Crystal record: Cr4IrRh3 (I4/mmm)

Cr4IrRh3 was modelled from VRh (P4/mmm) by replacing V by Cr, then replacing 25% of the Rh by Ir in an ordered pattern.

How was it computed?
The geometry is from r2SCAN (our DFT code, 500 eV cutoff) under symmetry constraints. Values from the hybrid HSE06 (our DFT code) and PBEsol (our DFT code) follow a separate relaxation.

Computing times, on virtual CPUs of a shared AMD EPYC server
Method | k-points | One run
r2SCAN (our DFT code) | 10×10×10 | 77 s on 1 CPU
PBEsol (our DFT code) | 10×10×10 | 41 s on 1 CPU
LAK (VASP) | 10×10×10 | not given
MS-PBEl (VASP) | 10×10×10 | not given
HSE06 (our DFT code) | 8×8×8 | 75 s on 8 CPUs
RPA@r2SCAN (VASP) | n/a | not given
One run is the wall time to compute the 8-atom cell from scratch, at fixed geometry with those k-points, plus any analysis of its bands, orbitals and charges, which differs between methods. The RPA's time for a cell covers about twenty starts of its program, on the primitive cell and several k-meshes, which count as one run.

The properties listed below are for a state with no moment on Cr. HSE06 tends to make a metal's bands too wide and its moments too large, so a GGA is often nearer to measurement. The density of states is a broadened average over interpolated bands, and can be 20% or more from the value at the Fermi level itself.

Where are the atoms?
data_Cr4IrRh3
_symmetry_space_group_name_H-M 'I4/mmm'
_symmetry_Int_Tables_number 139
_cell_length_a 5.264
_cell_length_b 5.264
_cell_length_c 7.318
_cell_angle_alpha 90
_cell_angle_beta 90
_cell_angle_gamma 90
loop_
_atom_site_label
_atom_site_fract_x
_atom_site_fract_y
_atom_site_fract_z
Cr1 0.25 0.25 0.25
Ir1 0 0 0.5
Rh1 0 0.5 0
Rh2 0 0 0

What does the calculation predict?
Formation energy (eV/atom): r2SCAN gives 0.064, HSE06 gives 0.480, PBEsol gives −0.084
Volume per atom (Å³): r2SCAN gives 12.67, HSE06 gives 12.46, PBEsol gives 12.51
Bulk modulus (GPa): HSE06 gives 311, PBEsol gives 303
Density of states within 0.4 eV of E_F (states/eV per atom): r2SCAN gives 0.97, HSE06 gives 0.54, PBEsol gives 1.07
Shear modulus (GPa): HSE06 gives 183, PBEsol gives 174

It has no band gap in r2SCAN, and the states at the Fermi level are mainly Cr d. It has none in HSE06 either. The machine-learned potential PET-OMat-S disagrees on the bulk modulus, giving 169 GPa.

What is known of its stability?
At 0 K, r2SCAN finds it unstable, with imaginary vibration at the zone centre (down to 93i cm⁻¹). In r2SCAN it is unstable against its elements. The RPA's numerical error is about 5 meV per atom in a crystal with a clear gap and 15 in one without, or at times three times that, so it doesn't resolve smaller differences. Its formation energies count from magnetic elements whose own energies can be 0.1 to 0.2 eV per atom off. In RPA@r2SCAN (VASP), at the r2SCAN geometry, this crystal's formation energy from the elements is −0.144 eV/atom.